Relaxed structures: InSb

The amount of Pb in InSb was varied, by putting it in place of one In atom in cells of 36, 16 and 8 atoms. In each cell the atoms and the lattice relaxed.

Pb substituting for In in InSb (P63mc), 5.56% Pb, spin-polarized, relaxed in PBE (VASP):
{"group": "R3m", "cell": {"a": 14.13, "c": 23.081}, "sites": [["In", "3a", 0, 0, 0.6146], ["In", "3a", 0, 0, 0.9489], ["In", "9b", 0.1086, 0.5543, 0.782], ["In", "9b", 0.1101, 0.5551, 0.1169], ["In", "9b", 0.1107, 0.2214, 0.7817], ["In", "18c", 0.0022, 0.3343, 0.6151], ["Pb", "3a", 0, 0, 0.2822], ["Sb", "3a", 0, 0, 0.1515], ["Sb", "3a", 0, 0, 0.4895], ["Sb", "3a", 0, 0, 0.8237], ["Sb", "9b", 0.1019, 0.5509, 0.9917], ["Sb", "9b", 0.1107, 0.2214, 0.6566], ["Sb", "9b", 0.1111, 0.2222, 0.9902], ["Sb", "18c", 0.0003, 0.3343, 0.4902]]}

Pb substituting for In in InSb (P63mc), 12.5% Pb, relaxed in PBE (VASP):
16
Lattice="-4.0908 2.3659 -7.7232 4.0943 -2.3598 -7.7232 -8.1868 -4.7286 0.0037" pbc="T T T"
In -1.368 -2.342 -11.507
Pb -5.467 -4.744 -11.407
Sb -6.878 -2.248 -10.498
Sb -2.72 0.014 -10.54
In -2.706 -4.721 -7.616
In 1.352 -2.384 -7.59
In -6.828 -2.341 -7.616
In -2.727 0.002 -7.643
Sb -5.456 -4.724 -6.705
Sb -9.554 -2.372 -6.715
Sb -1.372 -2.35 -6.663
Sb -5.441 -0.001 -6.663
In -5.459 -4.729 -3.81
In -1.346 -2.359 -3.784
Sb -6.694 -2.358 -2.774
Sb -2.803 -0.129 -2.742

Pb substituting for In in InSb (P63mc), 25% Pb, relaxed in PBE (VASP):
8
Lattice="4.0901 -2.3614 0 0 4.7228 0 0 0 15.849" pbc="T T T"
Sb 2.727 0 0.901
Pb 2.727 0 4.022
Sb 1.363 2.361 5.273
In 1.363 2.361 8.171
Sb 2.727 0 9.087
In 2.727 0 11.981
Sb 1.363 2.361 12.91
In 1.363 2.361 15.806
